Relaxed structures: Sr2CuP2O8

In Sr2CuP2O8, every P atom was replaced by N or Sb. Each began in the structure of Sr2CuP2O8, and the atoms and the lattice relaxed within its symmetry.

Sr2CuP2O8 (C2/m), spin-polarized, relaxed in r2SCAN (VASP):
{"group": "C2/m", "cell": {"a": 11.542, "b": 5.081, "c": 6.58, "beta": 106.5}, "sites": [["Cu", "2a", 0, 0, 0], ["O", "4i", 0.0491, 0.5, 0.33], ["O", "4i", 0.2291, 0, 0.6403], ["O", "8j", 0.1302, 0.255, 0.0615], ["P", "4i", 0.1424, 0.5, 0.2087], ["Sr", "4i", 0.1713, 0.5, 0.7163]]}

Sr2CuP2O8 (C2/m), spin-polarized, relaxed in optB88-vdW (SIESTA) (doubtful):
{"group": "C2/m", "cell": {"a": 11.612, "b": 5.112, "c": 6.562, "beta": 106.48}, "sites": [["Cu", "2a", 0, 0, 0], ["O", "4i", 0.0472, 0.5, 0.3299], ["O", "4i", 0.2271, 0, 0.6333], ["O", "8j", 0.1322, 0.2539, 0.0555], ["P", "4i", 0.143, 0.5, 0.2092], ["Sr", "4i", 0.1722, 0.5, 0.7173]]}

Sr2CuN2O8 (C2/m), spin-polarized, relaxed in PBEsol (VASP):
{"group": "C2/m", "cell": {"a": 11.334, "b": 4.822, "c": 6.253, "beta": 103.27}, "sites": [["Cu", "2a", 0, 0, 0], ["N", "4i", 0.1375, 0.5, 0.21], ["O", "4i", 0.0529, 0.5, 0.3223], ["O", "4i", 0.248, 0, 0.6566], ["O", "8j", 0.1322, 0.2624, 0.0702], ["Sr", "4i", 0.1768, 0.5, 0.7206]]}

Sr2CuSb2O8 (C2/m), unstable to distortion according to a learned potential, relaxed in PBEsol (VASP):
{"group": "C2/m", "cell": {"a": 12.305, "b": 5.424, "c": 7.258, "beta": 114.5}, "sites": [["Cu", "2a", 0, 0, 0], ["O", "4i", 0.0557, 0.5, 0.3766], ["O", "4i", 0.1841, 0, 0.6094], ["O", "8j", 0.1247, 0.236, 0.0403], ["Sb", "4i", 0.1509, 0.5, 0.2323], ["Sr", "4i", 0.1579, 0.5, 0.7481]]}

Sr2CuSb2O8 (C2/m), unstable to distortion according to a learned potential, relaxed in optB88-vdW (SIESTA):
{"group": "C2/m", "cell": {"a": 12.37, "b": 5.487, "c": 7.319, "beta": 115.02}, "sites": [["Cu", "2a", 0, 0, 0], ["O", "4i", 0.0562, 0.5, 0.3792], ["O", "4i", 0.1779, 0, 0.601], ["O", "8j", 0.1277, 0.2362, 0.0398], ["Sb", "4i", 0.1541, 0.5, 0.2383], ["Sr", "4i", 0.1603, 0.5, 0.7546]]}

Sr2CuSb2O8 (C2/m), held on the lattice of Sr2CuP2O8, spin-polarized, relaxed in r2SCAN (VASP):
{"group": "C2/m", "cell": {"a": 11.541, "b": 5.081, "c": 6.581, "beta": 106.5}, "sites": [["Cu", "2a", 0, 0, 0], ["O", "4i", 0.0394, 0.5, 0.3529], ["O", "4i", 0.1957, 0, 0.5859], ["O", "8j", 0.1326, 0.2274, 0.0123], ["Sb", "4i", 0.1529, 0.5, 0.2102], ["Sr", "4i", 0.1669, 0.5, 0.7113]]}

Sr2CuSb2O8 (C2/m), held on the lattice of Sr2CuP2O8, spin-polarized, relaxed in PBEsol (VASP):
{"group": "C2/m", "cell": {"a": 11.508, "b": 5.076, "c": 6.559, "beta": 106.54}, "sites": [["Cu", "2a", 0, 0, 0], ["O", "4i", 0.0383, 0.5, 0.3543], ["O", "4i", 0.1954, 0, 0.5842], ["O", "8j", 0.1328, 0.2255, 0.0082], ["Sb", "4i", 0.1522, 0.5, 0.2087], ["Sr", "4i", 0.1679, 0.5, 0.7102]]}
